Relaxed structures: TiMoSeTe3

The amount of Cl in TiMoSeTe3 was varied, by putting it in place of one Te atom (site 1 of 3) in cells of 24 and 12 atoms. In each cell the atoms and the lattice relaxed.

TiMoSeTe3 (P3m1), relaxed in LDA+U (Quantum ESPRESSO):
{"group": "P3m1", "cell": {"a": 3.537, "c": 13.338}, "sites": [["Mo", "1b", "1/3", "2/3", 0.7552], ["Se", "1b", "1/3", "2/3", 0.123], ["Te", "1a", 0, 0, 0.6216], ["Te", "1a", 0, 0, 0.8887], ["Te", "1b", "1/3", "2/3", 0.3758], ["Ti", "1a", 0, 0, 0.2357]]}

TiMoSeTe3 (P3m1), relaxed in LDA (CP2K):
{"group": "P3m1", "cell": {"a": 3.54, "c": 13.235}, "sites": [["Mo", "1b", "1/3", "2/3", 0.7543], ["Se", "1b", "1/3", "2/3", 0.1247], ["Te", "1a", 0, 0, 0.62], ["Te", "1a", 0, 0, 0.8892], ["Te", "1b", "1/3", "2/3", 0.3761], ["Ti", "1a", 0, 0, 0.2356]]}

Cl substituting for Te (site 1 of 3) in TiMoSeTe3 (P3m1), 8.33% Cl, relaxed in rev-vdW-DF2 (VASP) (doubtful):
{"group": "P3m1", "cell": {"a": 7.085, "c": 13.424}, "sites": [["Cl", "1a", 0, 0, 0.8697], ["Mo", "1c", "2/3", "1/3", 0.7567], ["Mo", "3d", 0.163, 0.326, 0.7584], ["Se", "1c", "2/3", "1/3", 0.1229], ["Se", "3d", 0.1667, 0.3334, 0.1221], ["Te", "1a", 0, 0, 0.6175], ["Te", "1c", "2/3", "1/3", 0.3762], ["Te", "3d", 0.0039, 0.502, 0.623], ["Te", "3d", 0.1665, 0.3331, 0.3756], ["Te", "3d", 0.5004, 0.0008, 0.893], ["Ti", "1a", 0, 0, 0.2346], ["Ti", "3d", 0.0003, 0.5002, 0.2354]]}

Cl substituting for Te (site 1 of 3) in TiMoSeTe3 (P3m1), 8.33% Cl, relaxed in LDA (CP2K):
{"group": "P3m1", "cell": {"a": 7.004, "c": 13.275}, "sites": [["Cl", "1a", 0, 0, 0.8684], ["Mo", "1c", "2/3", "1/3", 0.7576], ["Mo", "3d", 0.1628, 0.3256, 0.7591], ["Se", "1c", "2/3", "1/3", 0.1228], ["Se", "3d", 0.1669, 0.3338, 0.122], ["Te", "1a", 0, 0, 0.6172], ["Te", "1c", "2/3", "1/3", 0.3755], ["Te", "3d", 0.0035, 0.5018, 0.6233], ["Te", "3d", 0.1665, 0.333, 0.3748], ["Te", "3d", 0.5003, 0.0006, 0.8944], ["Ti", "1a", 0, 0, 0.2335], ["Ti", "3d", 0.0003, 0.5001, 0.2347]]}

Cl substituting for Te (site 1 of 3) in TiMoSeTe3 (P3m1), 16.7% Cl, spin-polarized, relaxed in rev-vdW-DF2 (VASP):
12
Lattice="3.5338 0 0 -1.7669 3.0603 0 0 0 26.883" pbc="T T T"
Se 0 0 1.753
Ti 1.767 1.02 3.258
Te 0 0 5.162
Te 1.767 1.02 8.487
Mo 0 0 10.292
Cl 1.767 1.02 11.885
Se 0 0 14.926
Ti 1.767 1.02 16.439
Te 0 0 18.353
Te 1.767 1.02 21.764
Mo 0 0 23.582
Te 1.767 1.02 25.396
